TaSn2S5Se (Cm)

The starting structure is that of SnS2 (P-3m1), with 1/6 of the S replaced by Se and 1/3 of the Sn replaced by Ta in one ordered arrangement.

The geometry is from PBE+D3(BJ) (420 eV cutoff) under symmetry constraints. Values from r2SCAN+rVV10 follow a separate relaxation.

Computing times, on virtual CPUs of a shared Intel Xeon (Granite Rapids) server
Method | k-points | One run
PBE+D3(BJ) | 6×6×5 | 2.7 min on 1 CPU
r2SCAN+rVV10 | 6×6×5 | 1.8 min on 2 CPUs
One run is the wall time to compute the 9-atom cell from scratch, at fixed geometry with those k-points, plus any analysis of its bands, orbitals and charges, which differs between methods.

The density of states is a broadened average over interpolated bands, and can be 20% or more from the value at the Fermi level itself. The formation energy's elemental references include the S8 molecule.

Property | Method and value
Formation energy (eV/atom) | PBE+D3(BJ) gives −0.671, r2SCAN+rVV10 gives −0.746
Volume per atom (Å³) | PBE+D3(BJ) gives 22.91, r2SCAN+rVV10 gives 23.44
Bulk modulus (GPa) | PBE+D3(BJ) gives 35
Density of states at E_F (states/eV per atom) | PBE+D3(BJ) gives 0.22, r2SCAN+rVV10 gives 0.20
Shear modulus (GPa) | PBE+D3(BJ) gives 20
Highest phonon at Γ (cm⁻¹) | PBE+D3(BJ) gives 356

It has no band gap in PBE+D3(BJ), and the states at the Fermi level are mainly Ta d, S p and Sn s.

At 0 K, PBE+D3(BJ) finds no imaginary vibration at the zone centre.

data_TaSn2S5Se
_symmetry_space_group_name_H-M 'Cm'
_symmetry_Int_Tables_number 8
_cell_length_a 6.429
_cell_length_b 11.034
_cell_length_c 5.814
_cell_angle_alpha 90
_cell_angle_beta 90.49
_cell_angle_gamma 90
loop_
_atom_site_label
_atom_site_fract_x
_atom_site_fract_y
_atom_site_fract_z
S1 0.1837 0.151 0.2424
S2 0.4944 0.1621 0.752
S3 0.0056 0 0.7482
Se1 0.639 0 0.2702
Sn1 0.3364 0.3316 0.0221
Ta1 0.3264 0 0.9487